Relaxed structures from a DFT study of Ga on Al's site in MgAl2O4 (Fd-3m)

They can include metastable forms and reference structures, such as a clean host or a free molecule. Learned potentials proposed many of the starting structures, and made any amorphous part.

A periodic cell (Al51GaMg26O104, charge -1, atomic moments summing to 0.8 μB), relaxed in r2SCAN:
182
Lattice="12.1271 4.0424 0 4.0424 0 12.1271 0 -12.1271 4.0424" pbc="T T T"
Mg 9.082 1.013 1.015
O 1.913 -2.12 1.92
O 9.988 -2.131 1.913
O 4.157 0.069 1.866
O 12.235 0.128 1.926
Al 2.023 -4.032 2.028
Al 8.083 -2.021 2.022
Al 6.059 -0.003 2.017
Al 12.124 2.028 2.032
O 3.936 -4.145 2.135
O 6.178 -1.914 2.133
O 7.972 -0.111 2.134
O 10.205 2.126 2.132
Mg 7.079 -5.046 3.039
Mg 3.034 -0.99 3.038
Mg 11.108 -1.002 3.023
O 6.181 -8.196 3.937
O 12.001 -5.959 3.911
O 3.933 -5.946 3.934
O 10.201 -4.153 3.91
O 2.132 -4.148 3.933
O 7.974 -1.912 3.933
O 6.173 -0.112 3.934
O 11.996 2.119 3.939
Al 8.086 -8.087 4.045
Al 2.016 -6.065 4.035
Al 10.101 -6.066 4.034
Al 4.043 -4.038 4.046
Al 12.106 -4.035 4.014
Al 6.062 -2.018 4.043
Al 8.078 -0.002 4.046
Al 10.091 2.015 4.043
O 4.157 -10.261 4.11
O 1.867 -7.97 4.107
O 9.997 -7.979 4.15
O 8.196 -6.175 4.15
O 12.228 -2.114 4.138
O 5.955 -3.927 4.153
O 4.151 -2.126 4.152
O 1.862 0.069 4.16
O 9.988 0.106 4.152
O 8.188 1.903 4.157
Mg 0.97 -11.155 5.014
Mg 9.108 -3.025 5.045
Mg 13.137 1.013 5.05
Mg 5.053 -7.073 5.056
Mg 5.053 1.013 5.057
O 5.945 -10.223 5.947
O 8.195 -7.976 5.95
O 1.905 -6.182 5.941
O 10.003 -6.174 5.946
O 12.195 -3.928 5.904
Al 4.002 -10.144 6.025
O 3.858 -8.27 5.976
Al 1.983 -8.124 6.023
O 4.154 -3.928 5.952
O 5.955 -2.126 5.951
O 8.193 0.107 5.957
O 9.995 1.903 5.955
O 2.077 -10.049 6.12
Al 10.097 -8.087 6.066
Al 8.092 -6.058 6.064
Al 6.071 -4.038 6.066
Al 4.043 -2.021 6.064
Al 12.128 -2.022 6.053
Al 10.106 0 6.064
Al 14.14 4.038 6.062
O 11.998 -8.204 6.177
O 6.184 -5.946 6.182
O 7.987 -4.143 6.154
O 2.13 -1.917 6.176
O 10.218 -1.903 6.171
O 3.931 -0.114 6.176
O 12.019 -0.107 6.17
Mg 7.071 -9.095 7.076
Mg 3.033 -5.056 7.071
Mg 11.133 -5.055 7.071
Mg 7.076 -1.013 7.077
O 3.856 -10.198 7.9
O 1.932 -8.27 7.899
Al 1.981 -10.144 8.047
O 10.192 -8.207 7.981
O 8.019 -5.909 7.967
O 6.223 -4.111 7.967
O 3.934 -1.916 7.976
O 12.025 -1.903 7.971
O 10.224 -0.106 7.975
Ga 4.043 -8.086 8.089
Al 12.098 -8.104 8.099
Al 6.104 -6.025 8.124
Al 8.114 -4.023 8.071
Al 10.122 -2.014 8.084
Al 4.042 -0.004 8.082
Al 12.134 0.002 8.08
Al 14.15 2.019 8.084
O 12.193 -6.217 8.203
O 10.02 -3.92 8.189
O 8.216 -2.119 8.188
O 5.953 0.106 8.194
O 14.04 0.112 8.194
O 12.238 1.912 8.194
O 6.155 -7.899 8.272
O 4.229 -5.972 8.271
Mg 9.079 -7.072 9.099
Mg 5.051 -3.052 9.089
Mg 13.142 -3.032 9.094
Mg 9.104 1.002 9.104
O 12.224 -7.984 10.016
O 14.029 -6.181 9.989
O 8.215 -3.923 9.993
O 10.008 -2.126 9.995
O 4.149 0.103 9.993
O 12.241 0.111 9.992
O 14.035 1.914 9.995
Al 8.085 -10.104 10.117
Al 6.103 -8.044 10.147
O 6.009 -6.119 10.051
Al 12.12 -6.069 10.105
Al 4.084 -6.025 10.145
Al 10.115 -4.041 10.103
Al 8.088 -2.027 10.096
Al 6.062 -0.011 10.099
Al 14.153 0.003 10.11
Al 12.129 2.021 10.105
O 6.18 -9.987 10.228
O 4.228 -7.899 10.198
O 10.21 -5.953 10.224
O 12.017 -4.151 10.219
O 6.172 -1.923 10.208
O 14.268 -1.903 10.223
O 7.978 -0.127 10.202
O 10.224 2.131 10.214
O 8.017 -8.199 10.267
O 3.929 -4.11 10.262
Mg 3.032 -9.097 11.115
Mg 11.104 -9.103 11.125
Mg 11.13 -1.013 11.112
Mg 15.156 3.026 11.112
Mg 7.116 -5.013 11.157
O 7.985 -10.013 12.031
O 14.257 -8.2 12.017
O 12.016 -5.952 12.02
O 10.215 -4.148 12.02
O 7.979 -1.927 12.003
O 6.171 -0.126 12.002
O 14.241 -0.1 12.026
O 12.018 2.13 12.016
Al 6.07 -10.105 12.135
O 6.219 -8.2 12.063
Al 10.111 -6.062 12.136
O 3.928 -5.908 12.06
Al 4.034 -4.02 12.15
Al 12.126 -4.04 12.124
Al 6.064 -2.021 12.127
Al 14.151 -2.015 12.13
Al 8.094 -0.022 12.105
Al 10.104 2.015 12.125
O 4.152 -10.224 12.237
Al 8.106 -8.092 12.156
O 14.031 -3.931 12.233
O 12.237 -2.13 12.238
O 10.014 0.101 12.229
O 10.011 -7.974 12.26
O 8.211 -6.168 12.26
O 5.957 -3.916 12.253
O 4.149 -2.115 12.251
Mg 5.055 -7.072 13.126
Mg 13.133 -7.081 13.131
Mg 9.099 -3.026 13.143
O 5.952 -10.226 14.044
O 12.232 -3.932 14.034
Al 4.038 -10.109 14.138
O 8.208 -7.975 14.062
O 10.005 -6.169 14.051
Al 14.141 -4.046 14.134
O 3.919 -8.194 14.235
Al 10.114 -8.081 14.162
Al 8.09 -6.061 14.159
O 14.249 -5.959 14.246
O 12.022 -8.195 14.262
O 6.175 -5.944 14.253
Mg 7.072 -9.097 15.171

A periodic cell (Al23GaMg12O48, charge -2), relaxed in r2SCAN:
84
Lattice="-8.0847 -4.0424 4.0424 -4.0424 4.0424 8.0847 -4.0424 8.0847 -4.0424" pbc="T T T"
Al -6.066 8.087 -1.995
Al -3.969 6.136 -1.945
O -5.93 6.183 -1.915
O -3.776 4.318 -1.729
O -9.897 3.993 -0.15
Al -8.019 4.05 -0.059
O -6.01 7.976 -0.085
Al -2.01 2.027 0.005
O -7.935 5.905 0.035
Al -6.06 6.07 0.006
O -4.189 6.245 -0.016
O -3.927 1.909 0.116
O -6.112 4.166 0.092
Mg -7.114 1.018 1.012
Mg -11.171 4.914 0.956
Mg -7.103 9.093 1.048
O -7.925 4.099 1.815
O -8.325 7.835 1.797
O -3.938 0.111 1.921
O -2.135 1.918 1.925
O -6.19 5.956 1.926
O -10.111 2.032 2.014
Al -4.038 2.026 2.024
Al -6.052 4.05 2.001
Al -8.147 6.001 1.962
O -10.088 6.072 2.037
Al -10.046 0.089 2.082
O -5.94 2.133 2.126
O -4.138 3.941 2.127
O -8.133 -0.121 2.198
O -12.277 3.993 2.23
Mg -5.049 -1.008 3.073
Mg -9.026 3.188 3.101
Mg -5.082 7.089 3.071
O -8.343 5.744 3.784
O -10.354 7.83 3.796
O -8.195 -1.957 3.929
O -4.147 2.143 3.934
O -5.936 3.939 3.932
O -9.924 -0.122 3.994
Al -8.075 0.003 4.049
Al -6.062 2.027 4.047
Al -4.031 4.048 4.038
Al -10.167 6 3.98
O -6.221 0.13 4.11
Al -12.188 4.05 4.11
Ga -8.083 8.069 4.066
O -7.959 1.965 4.165
O -10.313 4.099 4.202
O -12.096 5.901 4.194
O -7.825 10.393 4.302
Mg -11.115 1.016 5.009
Mg -7.083 5.067 5.043
Mg -11.079 9.093 5.025
O -8.018 0.131 5.901
O -3.923 4.155 5.946
O -10.202 5.955 5.938
Al -6.108 -0.076 6.019
O -6.161 1.903 5.965
O -12.035 4.166 6.017
Al -8.079 2.026 6.063
Al -10.125 4.049 6.075
Al -12.122 6.07 6.068
O -12.213 7.975 6.12
Al -14.122 8.087 6.061
O -10.001 2.132 6.185
O -8.195 3.938 6.19
O -14.044 6.182 6.199
O -5.952 6.193 6.175
Mg -9.056 7.09 7.045
Mg -9.05 -1.006 7.078
Mg -5.032 3.031 7.095
O -12.147 6.242 7.939
O -8.192 2.143 7.979
O -9.999 3.941 7.989
Al -10.102 2.025 8.088
Al -8.088 4.048 8.095
O -10.205 0.11 8.188
O -12.01 1.909 8.199
O -6.18 4.156 8.204
Al -14.075 6.134 8.158
O -13.88 4.311 8.346
O -10.202 1.917 9.99
Al -12.121 2.026 10.115

A periodic cell (Al23GaMg12O48), relaxed in HSE06:
84
Lattice="-8.0847 -4.0424 4.0424 -4.0424 4.0424 8.0847 -4.0424 8.0847 -4.0424" pbc="T T T"
Al -4.028 6.081 -2.005
O -5.945 6.173 -1.912
O -9.982 3.938 -0.114
O -4.153 6.182 -0.1
O -5.957 7.972 -0.111
Al -2.02 2.022 0.001
Al -8.075 4.042 -0.009
Al -6.061 6.064 0.001
O -3.93 1.91 0.111
O -6.167 4.156 0.109
O -7.969 5.944 0.099
Mg -7.074 1.011 1.011
Mg -11.124 5.039 1.001
Mg -7.069 9.101 1.003
O -3.931 0.108 1.912
O -10.202 1.924 1.924
O -2.131 1.911 1.912
O -7.97 4.146 1.899
O -6.178 5.955 1.913
Al -10.088 0.012 2.036
Al -2.02 0 2.021
Al -4.04 2.02 2.02
Al -6.061 4.043 2.02
Al -8.095 6.047 2.004
O -8.185 -0.11 2.139
O -5.949 2.133 2.13
O -12.239 3.939 2.144
O -4.15 3.933 2.131
O -10.006 6.16 2.118
O -8.212 7.956 2.078
Mg -5.053 -1.011 3.034
Mg -9.084 3.045 3.041
Mg -5.044 7.069 3.028
O -8.196 -1.916 3.929
O -9.986 -0.11 3.939
O -4.151 2.134 3.929
O -5.949 3.931 3.932
O -8.212 6.12 3.913
O -10.047 7.956 3.914
Al -8.083 -0.001 4.042
Al -6.061 2.021 4.041
Al -4.039 4.043 4.041
Al -10.121 6.047 4.03
Ga -8.082 8.085 4.042
O -6.181 0.11 4.146
Al -12.134 4.042 4.051
O -7.969 1.915 4.156
O -10.226 4.146 4.156
O -12.026 5.945 4.156
O -6.118 8.214 4.171
O -7.953 10.049 4.171
Mg -11.114 1.011 5.051
Mg -7.068 5.046 5.057
Mg -11.121 9.101 5.056
O -7.979 0.111 5.944
O -10.213 5.955 5.946
Al -6.077 -0.013 6.049
O -6.17 1.905 5.954
O -12.015 4.156 5.959
O -3.93 4.154 5.951
O -7.953 8.214 6.007
Al -8.083 2.021 6.064
Al -10.105 4.043 6.064
Al -12.125 6.063 6.064
Al -14.145 8.085 6.063
O -9.994 2.132 6.175
O -8.194 3.931 6.176
O -14.038 6.173 6.18
O -5.953 6.179 6.173
O -12.235 7.971 6.168
Mg -9.09 -1.01 7.072
Mg -5.055 3.038 7.07
Mg -9.097 7.069 7.081
O -8.196 2.134 7.974
O -9.993 3.934 7.975
O -12.224 6.183 7.972
Al -10.105 2.021 8.084
Al -8.083 4.043 8.086
Al -14.129 6.08 8.096
O -10.213 0.108 8.194
O -12.013 1.91 8.195
O -6.173 4.154 8.194
O -10.214 1.911 9.994
Al -12.125 2.022 10.105

A periodic cell (Al23GaMg12O48, charge -1, net moment 1 μB), relaxed in HSE06:
84
Lattice="-8.0847 -4.0424 4.0424 -4.0424 4.0424 8.0847 -4.0424 8.0847 -4.0424" pbc="T T T"
Al -4.011 6.105 -1.989
O -5.949 6.181 -1.918
O -9.954 3.965 -0.136
O -4.175 6.213 -0.074
O -5.986 7.976 -0.11
Al -2.026 2.026 -0.004
Al -8.06 4.047 -0.036
Al -6.069 6.069 -0.005
O -3.939 1.91 0.109
O -6.153 4.162 0.099
O -7.964 5.925 0.061
Mg -7.099 1.017 1.005
Mg -11.153 4.994 0.975
Mg -7.09 9.101 1.012
O -3.943 0.113 1.909
O -2.143 1.916 1.91
O -7.96 4.129 1.859
O -6.19 5.956 1.908
O -8.279 7.899 1.924
Al -10.08 0.049 2.047
Al -2.029 0.003 2.024
O -10.169 1.973 1.958
Al -4.049 2.026 2.016
Al -6.067 4.05 2.007
Al -8.127 6.03 1.976
O -5.955 2.136 2.122
O -4.153 3.939 2.123
O -10.053 6.122 2.075
O -8.172 -0.112 2.159
O -12.264 3.965 2.174
Mg -5.06 -1.007 3.044
Mg -5.064 7.078 3.036
Mg -9.069 3.1 3.059
O -8.28 5.969 3.848
O -10.203 7.899 3.849
O -8.207 -1.929 3.921
O -4.157 2.141 3.922
O -5.951 3.937 3.925
O -9.969 -0.112 3.955
Al -8.091 0.004 4.037
Al -6.069 2.026 4.036
Al -4.044 4.047 4.033
Al -10.152 6.03 4
Ga -8.09 8.089 4.037
O -6.213 0.122 4.119
Al -12.164 4.048 4.068
O -7.973 1.937 4.155
O -10.269 4.129 4.168
O -12.066 5.925 4.164
O -5.974 8.28 4.225
O -7.903 10.213 4.225
Mg -11.123 1.017 5.029
Mg -7.083 5.056 5.044
Mg -11.115 9.101 5.038
O -8.009 0.122 5.915
O -6.18 1.908 5.948
O -3.937 4.159 5.94
O -10.22 5.956 5.938
Al -6.101 -0.038 6.026
O -12.028 4.162 5.975
Al -8.091 2.026 6.059
Al -10.121 4.05 6.061
Al -12.133 6.069 6.058
O -12.238 7.976 6.141
O -10.006 2.136 6.173
O -8.203 3.937 6.176
O -14.046 6.181 6.178
O -5.959 6.187 6.169
O -7.903 8.279 6.153
Mg -9.084 -1.007 7.068
Mg -5.056 3.039 7.071
Mg -9.092 7.078 7.063
O -8.206 2.141 7.971
O -10.004 3.939 7.974
O -12.201 6.213 7.953
Al -10.112 2.026 8.079
Al -8.095 4.047 8.083
Al -14.117 6.105 8.117
O -10.219 0.113 8.185
O -12.018 1.91 8.189
O -6.188 4.159 8.191
O -10.218 1.916 9.985
Al -10.104 0.002 10.099
Al -12.132 2.026 10.102

A periodic cell (Al23GaMg12O48, charge -2), relaxed in HSE06:
84
Lattice="-8.0847 -4.0424 4.0424 -4.0424 4.0424 8.0847 -4.0424 8.0847 -4.0424" pbc="T T T"
Al -3.979 6.132 -1.962
O -5.954 6.186 -1.939
O -3.765 4.347 -1.728
O -9.968 3.968 -0.163
Al -8.035 4.046 -0.107
O -6.039 7.989 -0.124
Al -2.011 2.036 -0.007
O -6.12 4.178 0.034
O -7.975 5.923 0.028
Al -6.087 6.069 -0.024
O -4.236 6.251 -0.038
O -3.931 1.919 0.097
Mg -7.143 1.041 0.991
Mg -11.162 4.975 0.966
Mg -7.125 9.093 1.035
O -7.913 4.054 1.711
O -3.954 0.12 1.893
O -2.148 1.918 1.904
O -6.216 5.942 1.901
Al -2.046 -0.001 2.012
Al -4.051 2.033 2.006
O -10.123 2.092 2.003
Al -6.064 4.041 1.964
Al -8.159 5.97 1.952
O -10.104 6.14 2.024
O -8.264 7.857 1.961
Al -10.108 8.049 2.019
Al -10.02 0.131 2.108
O -5.944 2.133 2.111
O -4.151 3.947 2.105
O -8.12 -0.101 2.216
O -12.292 3.968 2.16
Mg -5.075 -0.993 3.034
Mg -9.002 3.305 3.125
Mg -5.125 7.085 3.072
O -8.461 5.404 3.667
O -8.192 -1.932 3.935
O -4.159 2.151 3.921
O -5.95 3.954 3.916
O -10.171 7.857 3.862
O -9.91 -0.101 4.008
Al -6.07 2.051 4.044
Al -4.061 4.061 4.027
Al -10.176 5.971 3.969
Al -8.054 0.02 4.073
O -6.186 0.147 4.141
Al -12.235 4.047 4.093
O -7.961 1.974 4.166
O -10.417 4.054 4.214
O -12.1 5.923 4.153
Ga -7.95 7.867 4.181
O -7.892 10.081 4.237
Mg -11.137 1.04 4.982
Mg -7.121 5.151 5.007
Mg -11.093 9.094 5.003
O -7.986 0.147 5.941
O -3.941 4.157 5.946
O -10.228 5.942 5.912
O -6.157 1.915 5.97
O -12.093 4.178 6.008
Al -12.152 6.069 6.041
Al -8.084 2.05 6.057
Al -10.164 4.041 6.064
O -12.251 7.989 6.089
O -10.017 2.133 6.182
O -8.212 3.954 6.177
O -14.067 6.185 6.174
O -5.936 6.213 6.191
Mg -9.055 7.085 7.002
Mg -9.093 -0.992 7.053
Mg -5.022 3.011 7.106
O -12.167 6.249 7.892
O -8.207 2.152 7.968
O -10.022 3.947 7.976
Al -10.122 2.034 8.076
Al -8.1 4.061 8.066
Al -14.091 6.131 8.148
O -10.235 0.12 8.174
O -12.031 1.918 8.197
O -6.181 4.157 8.186
O -13.862 4.344 8.361
O -10.224 1.917 9.979
Al -10.116 -0.001 10.082
Al -12.134 2.036 10.116

A periodic cell (Al23GaMg12O48, charge +1, net moment 1 μB), relaxed in HSE06:
84
Lattice="-8.0847 -4.0424 4.0424 -4.0424 4.0424 8.0847 -4.0424 8.0847 -4.0424" pbc="T T T"
Al -4.034 6.074 -2.006
O -5.939 6.179 -1.904
O -9.982 3.936 -0.105
O -4.154 6.17 -0.1
O -5.949 7.981 -0.104
Al -2.018 2.019 -0.001
Al -8.069 4.047 0.001
Al -6.06 6.069 0.009
O -3.928 1.913 0.11
O -6.167 4.167 0.116
O -7.974 5.961 0.101
Mg -7.061 1.009 1.013
Mg -11.124 5.043 1.001
Mg -7.07 9.111 1.004
O -3.926 0.108 1.906
O -10.209 1.91 1.914
O -2.132 1.91 1.908
O -7.975 4.153 1.914
O -6.192 5.975 1.927
Al -2.019 0.01 2.019
Al -4.042 2.024 2.019
Al -6.059 4.047 2.026
Al -8.1 6.035 1.99
O -8.172 -0.108 2.143
Al -10.058 0.008 2.056
O -5.95 2.139 2.132
O -12.233 3.933 2.14
O -4.154 3.938 2.137
O -9.998 6.168 2.126
O -8.241 7.974 2.125
Mg -5.055 -1.007 3.014
Mg -9.078 3.015 3.033
Mg -4.995 7.053 3.01
O -8.193 -1.912 3.933
O -9.983 -0.108 3.941
O -4.156 2.132 3.931
O -5.955 3.935 3.935
O -8.235 6.162 3.928
O -10.244 7.925 3.886
Al -8.082 -0.005 4.031
Al -6.062 2.03 4.035
Al -12.129 4.023 4.044
Al -4.038 4.041 4.045
Al -10.113 5.968 4.031
Ga -7.913 8.069 4.032
O -6.174 0.107 4.129
O -10.216 4.122 4.146
O -12.004 5.97 4.147
O -7.967 1.902 4.161
O -6.042 8.214 4.171
O -7.96 10.015 4.159
Mg -11.111 1.004 5.057
Mg -7.064 5.048 5.066
Mg -11.189 9.179 5.129
O -12.004 4.164 5.939
O -10.204 5.952 5.933
Al -6.083 -0.01 5.975
O -7.969 0.103 5.957
O -6.171 1.893 5.954
O -3.928 4.15 5.956
O -7.958 8.2 5.974
Al -8.083 2.027 6.063
Al -10.098 4.034 6.07
Al -12.114 6.068 6.071
Al -14.151 8.081 6.064
O -9.993 2.128 6.175
O -8.193 3.932 6.169
O -14.027 6.165 6.186
O -5.949 6.186 6.169
O -12.237 7.971 6.181
Mg -9.111 -1.01 7.069
Mg -5.058 3.036 7.064
Mg -9.1 7.069 7.085
O -8.199 2.141 7.967
O -9.994 3.933 7.97
O -12.205 6.192 7.978
Al -10.105 2.018 8.084
Al -8.084 4.051 8.082
Al -14.096 6.096 8.098
O -10.212 0.104 8.201
O -12.004 1.903 8.202
O -6.171 4.153 8.192
O -10.208 1.902 9.993
Al -12.119 2.018 10.108

A periodic cell (Al23GaMg12O48, charge +2), relaxed in HSE06:
84
Lattice="-8.0847 -4.0424 4.0424 -4.0424 4.0424 8.0847 -4.0424 8.0847 -4.0424" pbc="T T T"
Al -4.024 6.103 -2
Al -6.057 8.06 -2.021
O -5.918 6.148 -1.91
O -9.997 3.98 -0.1
O -4.113 6.161 -0.111
O -5.913 7.935 -0.125
Al -8.082 4.042 -0.001
Al -6.041 6.022 -0.004
O -3.923 1.894 0.144
Al -2.024 1.983 0.057
O -6.19 4.108 0.106
O -7.943 5.983 0.167
Mg -6.915 9.199 0.898
Mg -7.108 1.011 1.012
Mg -11.095 5.108 1.025
O -10.182 1.791 1.804
O -3.926 0.078 1.929
O -7.984 4.104 1.914
O -6.122 5.837 1.903
O -2.136 1.872 1.952
Al -4.048 1.983 2.048
Al -6.051 3.97 2.024
O -8.251 -0.096 2.144
O -12.193 3.932 2.125
Al -7.994 5.957 2.063
O -9.887 6.293 2.099
O -5.961 2.088 2.153
O -4.157 3.891 2.163
Al -10.117 -0.008 2.267
O -7.483 8.016 2.385
Mg -4.939 6.97 2.874
Mg -9.108 2.976 3.012
Mg -5.053 -1.012 3.067
O -6.431 8.149 3.439
O -8.212 -1.896 3.948
O -8.231 6.141 3.941
O -10.099 7.989 3.884
O -10.004 -0.119 4.043
O -4.169 2.108 3.961
O -5.965 3.904 3.954
Al -12.107 4.042 4.024
Al -10.126 6.023 4.025
Al -8.101 -0.001 4.06
Al -6.071 2.011 4.064
Al -4.064 4.042 4.066
O -10.208 4.151 4.109
O -12.014 5.966 4.114
O -6.186 0.096 4.211
O -7.988 1.895 4.172
Ga -8.274 8.084 4.234
O -7.982 10.027 4.189
Mg -11.142 1 5.12
Mg -7.066 5.045 5.069
Mg -11.167 9.152 5.071
O -12.001 4.191 5.915
O -10.215 5.978 5.919
O -8.083 0.118 5.963
O -6.184 1.86 5.985
O -3.953 4.18 5.966
Al -12.122 6.104 6.042
Al -6.307 0.007 6.077
Al -8.14 2.059 6.068
Al -10.105 4.066 6.059
O -14.029 6.289 6.123
O -7.925 8.179 6.059
O -10.035 2.17 6.18
O -8.203 3.943 6.179
O -5.983 6.224 6.185
O -12.232 8.017 6.192
Mg -9.16 -1.001 7.101
Mg -5.067 3.039 7.068
Mg -9.111 7.016 7.126
O -12.293 6.144 7.944
O -8.228 2.147 7.967
O -10.012 3.964 7.97
Al -14.189 6.17 7.996
Al -10.131 2.058 8.092
Al -8.101 4.042 8.102
O -10.246 0.151 8.201
O -12.044 1.933 8.213
O -6.177 4.141 8.204
O -10.237 1.953 10.005
Al -10.108 0.071 10.095
Al -12.147 2.031 10.115

A periodic cell (Al23GaMg12O48, charge +2), relaxed in DD-RSH-CAM:
84
Lattice="-8.0847 -4.0424 4.0424 -4.0424 4.0424 8.0847 -4.0424 8.0847 -4.0424" pbc="T T T"
Al -4.024 6.104 -2.002
Al -6.06 8.059 -2.016
O -5.916 6.15 -1.909
O -9.99 3.977 -0.106
O -4.117 6.162 -0.116
O -5.909 7.939 -0.126
Al -8.078 4.042 -0.006
Al -6.04 6.026 -0.007
O -3.92 1.891 0.149
Al -2.024 1.98 0.061
O -6.192 4.114 0.107
O -7.937 5.976 0.17
Mg -6.91 9.201 0.905
Mg -7.11 1.011 1.014
Mg -11.097 5.102 1.02
O -10.183 1.788 1.806
O -3.925 0.082 1.928
O -2.141 1.868 1.949
O -7.977 4.108 1.906
O -6.129 5.831 1.896
Al -6.046 3.97 2.023
Al -4.05 1.984 2.05
O -12.196 3.928 2.129
Al -7.997 5.95 2.061
O -9.889 6.297 2.1
O -8.256 -0.1 2.155
O -5.96 2.093 2.158
O -4.159 3.89 2.165
Al -10.118 -0.007 2.275
O -7.471 8.022 2.391
Mg -4.946 6.967 2.868
Mg -9.103 2.983 3.013
Mg -5.054 -1.012 3.069
O -6.436 8.142 3.426
O -8.216 -1.894 3.948
O -8.233 6.143 3.934
O -10.086 7.988 3.878
O -10.002 -0.121 4.04
O -4.17 2.111 3.959
O -5.962 3.9 3.953
Al -12.107 4.042 4.023
Al -10.124 6.022 4.026
Al -8.103 0 4.064
Al -6.072 2.011 4.066
Al -4.065 4.042 4.066
O -10.213 4.156 4.113
O -12.009 5.964 4.119
O -6.195 0.098 4.215
O -7.989 1.893 4.175
Ga -8.262 8.084 4.221
O -7.974 10.025 4.191
Mg -11.14 1.001 5.119
Mg -7.068 5.044 5.072
Mg -11.167 9.15 5.067
O -11.999 4.187 5.91
O -10.217 5.976 5.918
O -8.081 0.12 5.962
O -6.192 1.858 5.983
O -3.951 4.184 5.963
Al -12.12 6.1 6.042
O -7.919 8.18 6.045
Al -6.316 0.006 6.077
Al -8.143 2.061 6.068
Al -10.109 4.068 6.062
O -14.023 6.295 6.131
O -10.032 2.173 6.185
O -8.21 3.94 6.183
O -5.981 6.226 6.194
O -12.233 8.012 6.192
Mg -9.16 -1.002 7.099
Mg -5.07 3.04 7.07
Mg -9.108 7.019 7.126
O -12.296 6.15 7.939
O -8.233 2.151 7.964
O -10.011 3.959 7.97
Al -14.186 6.178 7.999
Al -10.134 2.058 8.094
Al -8.104 4.042 8.105
O -10.249 0.151 8.203
O -12.043 1.931 8.213
O -6.181 4.144 8.212
O -10.242 1.948 10.003
Al -10.107 0.071 10.09
Al -12.149 2.031 10.116

A periodic cell (Al23GaMg12O48), relaxed in DD-RSH-CAM:
84
Lattice="-8.0847 -4.0424 4.0424 -4.0424 4.0424 8.0847 -4.0424 8.0847 -4.0424" pbc="T T T"
Al -4.029 6.081 -2.005
O -5.942 6.175 -1.909
O -9.979 3.934 -0.117
O -4.157 6.186 -0.105
O -5.953 7.969 -0.115
Al -2.019 2.022 0.001
Al -8.075 4.042 -0.008
Al -6.061 6.064 0.001
O -3.926 1.906 0.115
O -6.171 4.16 0.113
O -7.966 5.941 0.103
Mg -7.074 1.011 1.011
Mg -11.123 5.039 1.002
Mg -7.07 9.099 1.002
O -3.927 0.111 1.908
O -10.205 1.92 1.92
O -2.134 1.907 1.908
O -7.966 4.151 1.896
O -6.18 5.952 1.91
Al -10.088 0.011 2.036
Al -2.02 -0.001 2.021
Al -4.04 2.02 2.02
Al -6.061 4.044 2.02
Al -8.094 6.047 2.004
O -8.19 -0.113 2.143
O -5.946 2.136 2.134
O -12.242 3.935 2.147
O -4.154 3.929 2.134
O -10.002 6.164 2.122
O -8.214 7.953 2.087
Mg -5.053 -1.011 3.035
Mg -9.084 3.045 3.04
Mg -5.043 7.071 3.03
O -8.199 -1.913 3.926
O -9.982 -0.113 3.935
O -4.154 2.137 3.926
O -5.945 3.927 3.928
O -8.215 6.129 3.91
O -10.038 7.953 3.911
Al -8.083 -0.001 4.041
Al -6.061 2.02 4.041
Al -4.039 4.043 4.041
Al -10.121 6.047 4.031
Ga -8.082 8.085 4.042
Al -12.133 4.042 4.05
O -6.185 0.113 4.151
O -7.966 1.912 4.159
O -10.229 4.15 4.159
O -12.022 5.941 4.159
O -6.127 8.216 4.174
O -7.951 10.04 4.174
Mg -11.114 1.011 5.051
Mg -7.07 5.045 5.055
Mg -11.123 9.099 5.054
O -7.975 0.114 5.94
O -3.926 4.157 5.948
O -10.216 5.952 5.944
Al -6.077 -0.012 6.049
O -6.173 1.902 5.951
O -12.012 4.159 5.955
O -7.95 8.217 5.998
Al -8.083 2.021 6.064
Al -10.105 4.043 6.064
Al -12.125 6.063 6.064
Al -14.145 8.085 6.063
O -9.99 2.136 6.179
O -8.197 3.928 6.18
O -14.035 6.176 6.182
O -5.95 6.182 6.176
O -12.238 7.968 6.172
Mg -9.09 -1.01 7.072
Mg -5.053 3.039 7.071
Mg -9.095 7.071 7.082
O -8.199 2.137 7.971
O -9.989 3.93 7.971
O -12.229 6.187 7.968
Al -10.105 2.021 8.084
Al -8.083 4.043 8.086
Al -14.129 6.08 8.096
O -10.217 0.111 8.198
O -12.01 1.906 8.199
O -6.176 4.157 8.198
O -10.217 1.907 9.99
Al -12.125 2.022 10.105
